Relaxed structures: Ag11CuSn3Sb

In Ag11CuSn3Sb, one Ag atom in 22 (site 6 of 6) was replaced by Li or Cd. All runs used one cell of 32 atoms, in which the atoms and the lattice relaxed.

Ag11CuSn3Sb (Pmm2), relaxed in HSE06:
{"group": "Pmm2", "cell": {"a": 4.826, "b": 11.976, "c": 5.216}, "sites": [["Ag", "1d", 0.5, 0.5, 0.3324], ["Ag", "2g", 0, 0.1225, 0.1587], ["Ag", "2g", 0, 0.2511, 0.6714], ["Ag", "2g", 0, 0.3734, 0.1673], ["Ag", "2h", 0.5, 0.1221, 0.8413], ["Ag", "2h", 0.5, 0.3746, 0.839], ["Cu", "1c", 0.5, 0, 0.3289], ["Sb", "1a", 0, 0, 0.6506], ["Sn", "1b", 0, 0.5, 0.6723], ["Sn", "2h", 0.5, 0.2449, 0.3302]]}

Ag11CuSn3Sb (Pmm2), relaxed in HSE12s:
{"group": "Pmm2", "cell": {"a": 4.835, "b": 12.022, "c": 5.222}, "sites": [["Ag", "1d", 0.5, 0.5, 0.3314], ["Ag", "2g", 0, 0.1226, 0.1602], ["Ag", "2g", 0, 0.2509, 0.6707], ["Ag", "2g", 0, 0.3736, 0.1667], ["Ag", "2h", 0.5, 0.1223, 0.8417], ["Ag", "2h", 0.5, 0.3746, 0.8376], ["Cu", "1c", 0.5, 0, 0.3315], ["Sb", "1a", 0, 0, 0.6534], ["Sn", "1b", 0, 0.5, 0.672], ["Sn", "2h", 0.5, 0.2458, 0.3289]]}

Li substituting for Ag (site 6 of 6) in Ag11CuSn3Sb (Pmm2), 1 in 22, relaxed in r2SCAN:
{"group": "Amm2", "cell": {"a": 11.886, "b": 9.597, "c": 10.389}, "sites": [["Ag", "2b", 0.5, 0, 0.5831], ["Ag", "4c", 0.122, 0, 0.3311], ["Ag", "4c", 0.1223, 0, 0.8305], ["Ag", "4c", 0.3756, 0, 0.8292], ["Ag", "4c", 0.3766, 0, 0.3252], ["Ag", "8f", 0.1226, 0.2495, 0.674], ["Ag", "8f", 0.2531, 0.2498, 0.9125], ["Ag", "8f", 0.3744, 0.2483, 0.1633], ["Cu", "2a", 0, 0, 0.0915], ["Cu", "2a", 0, 0, 0.5904], ["Li", "2b", 0.5, 0, 0.083], ["Sb", "4d", 0, 0.25, 0.4296], ["Sn", "4c", 0.2418, 0, 0.0855], ["Sn", "4c", 0.2426, 0, 0.5837], ["Sn", "4e", 0.5, 0.2497, 0.4116]]}

Li substituting for Ag (site 6 of 6) in Ag11CuSn3Sb (Pmm2), 1 in 22, relaxed in PBEsol:
{"group": "Amm2", "cell": {"a": 11.72, "b": 9.496, "c": 10.278}, "sites": [["Ag", "2b", 0.5, 0, 0.5841], ["Ag", "4c", 0.1219, 0, 0.3316], ["Ag", "4c", 0.1222, 0, 0.8307], ["Ag", "4c", 0.3757, 0, 0.8299], ["Ag", "4c", 0.3762, 0, 0.3254], ["Ag", "8f", 0.1227, 0.2496, 0.6735], ["Ag", "8f", 0.2525, 0.2498, 0.9121], ["Ag", "8f", 0.3743, 0.2481, 0.1633], ["Cu", "2a", 0, 0, 0.0927], ["Cu", "2a", 0, 0, 0.5917], ["Li", "2b", 0.5, 0, 0.0847], ["Sb", "4d", 0, 0.2499, 0.9296], ["Sn", "4c", 0.2421, 0, 0.0839], ["Sn", "4c", 0.2434, 0, 0.5824], ["Sn", "4e", 0.5, 0.2492, 0.4122]]}

Li substituting for Ag (site 6 of 6) in Ag11CuSn3Sb (Pmm2), 1 in 22, relaxed in HSE06:
{"group": "Amm2", "cell": {"a": 11.999, "b": 9.638, "c": 10.383}, "sites": [["Ag", "2b", 0.5, 0, 0.5837], ["Ag", "4c", 0.1222, 0, 0.3311], ["Ag", "4c", 0.1225, 0, 0.8304], ["Ag", "4c", 0.3756, 0, 0.8331], ["Ag", "4c", 0.3765, 0, 0.3281], ["Ag", "8f", 0.1225, 0.2494, 0.671], ["Ag", "8f", 0.252, 0.25, 0.9139], ["Ag", "8f", 0.3747, 0.2479, 0.1638], ["Cu", "2a", 0, 0, 0.0871], ["Cu", "2a", 0, 0, 0.5854], ["Li", "2b", 0.5, 0, 0.0855], ["Sb", "4d", 0, 0.25, 0.4251], ["Sn", "4c", 0.2436, 0, 0.0868], ["Sn", "4c", 0.2455, 0, 0.5852], ["Sn", "4e", 0.5, 0.2497, 0.4119]]}

Cd substituting for Ag (site 6 of 6) in Ag11CuSn3Sb (Pmm2), 1 in 22, relaxed in r2SCAN:
{"group": "Amm2", "cell": {"a": 11.975, "b": 9.592, "c": 10.443}, "sites": [["Ag", "2b", 0.5, 0, 0.5819], ["Ag", "4c", 0.1213, 0, 0.331], ["Ag", "4c", 0.1221, 0, 0.8289], ["Ag", "4c", 0.3707, 0, 0.3291], ["Ag", "4c", 0.3752, 0, 0.8273], ["Ag", "8f", 0.122, 0.2496, 0.6739], ["Ag", "8f", 0.2527, 0.2487, 0.9127], ["Ag", "8f", 0.3713, 0.248, 0.6643], ["Cd", "2b", 0.5, 0, 0.0898], ["Cu", "2a", 0, 0, 0.0928], ["Cu", "2a", 0, 0, 0.5909], ["Sb", "4d", 0, 0.2493, 0.9284], ["Sn", "4c", 0.2371, 0, 0.0834], ["Sn", "4c", 0.2402, 0, 0.5833], ["Sn", "4e", 0.5, 0.247, 0.4091]]}

Cd substituting for Ag (site 6 of 6) in Ag11CuSn3Sb (Pmm2), 1 in 22, relaxed in PBEsol:
{"group": "Amm2", "cell": {"a": 11.802, "b": 9.5, "c": 10.323}, "sites": [["Ag", "2b", 0.5, 0, 0.583], ["Ag", "4c", 0.1211, 0, 0.3313], ["Ag", "4c", 0.1219, 0, 0.8289], ["Ag", "4c", 0.3704, 0, 0.3288], ["Ag", "4c", 0.3753, 0, 0.8286], ["Ag", "8f", 0.122, 0.2497, 0.6736], ["Ag", "8f", 0.252, 0.2488, 0.9123], ["Ag", "8f", 0.3715, 0.2481, 0.6643], ["Cd", "2b", 0.5, 0, 0.0904], ["Cu", "2a", 0, 0, 0.0938], ["Cu", "2a", 0, 0, 0.5919], ["Sb", "4d", 0, 0.2494, 0.9288], ["Sn", "4c", 0.2371, 0, 0.0817], ["Sn", "4c", 0.2412, 0, 0.5821], ["Sn", "4e", 0.5, 0.246, 0.4098]]}

Cd substituting for Ag (site 6 of 6) in Ag11CuSn3Sb (Pmm2), 1 in 22, relaxed in HSE06:
{"group": "Amm2", "cell": {"a": 12.075, "b": 9.647, "c": 10.431}, "sites": [["Ag", "2b", 0.5, 0, 0.5828], ["Ag", "4c", 0.1214, 0, 0.3309], ["Ag", "4c", 0.1222, 0, 0.829], ["Ag", "4c", 0.3705, 0, 0.3317], ["Ag", "4c", 0.3749, 0, 0.8306], ["Ag", "8f", 0.1221, 0.2495, 0.6708], ["Ag", "8f", 0.2515, 0.2489, 0.9146], ["Ag", "8f", 0.3717, 0.2481, 0.6656], ["Cd", "2b", 0.5, 0, 0.0905], ["Cu", "2a", 0, 0, 0.0862], ["Cu", "2a", 0, 0, 0.5855], ["Sb", "4d", 0, 0.2494, 0.9237], ["Sn", "4c", 0.2396, 0, 0.0849], ["Sn", "4c", 0.2428, 0, 0.5851], ["Sn", "4e", 0.5, 0.2469, 0.4097]]}

Cd substituting for Ag (site 6 of 6) in Ag11CuSn3Sb (Pmm2), 1 in 22, relaxed in HSE12s:
{"group": "Amm2", "cell": {"a": 12.113, "b": 9.67, "c": 10.443}, "sites": [["Ag", "2b", 0.5, 0, 0.5833], ["Ag", "4c", 0.1217, 0, 0.3306], ["Ag", "4c", 0.1224, 0, 0.8288], ["Ag", "4c", 0.3706, 0, 0.3326], ["Ag", "4c", 0.3747, 0, 0.8311], ["Ag", "8f", 0.1222, 0.2495, 0.6701], ["Ag", "8f", 0.2512, 0.249, 0.9151], ["Ag", "8f", 0.3719, 0.2482, 0.666], ["Cd", "2b", 0.5, 0, 0.0906], ["Cu", "2a", 0, 0, 0.0844], ["Cu", "2a", 0, 0, 0.5838], ["Sb", "4d", 0, 0.2494, 0.9222], ["Sn", "4c", 0.2406, 0, 0.0856], ["Sn", "4c", 0.2436, 0, 0.5857], ["Sn", "4e", 0.5, 0.2472, 0.4101]]}
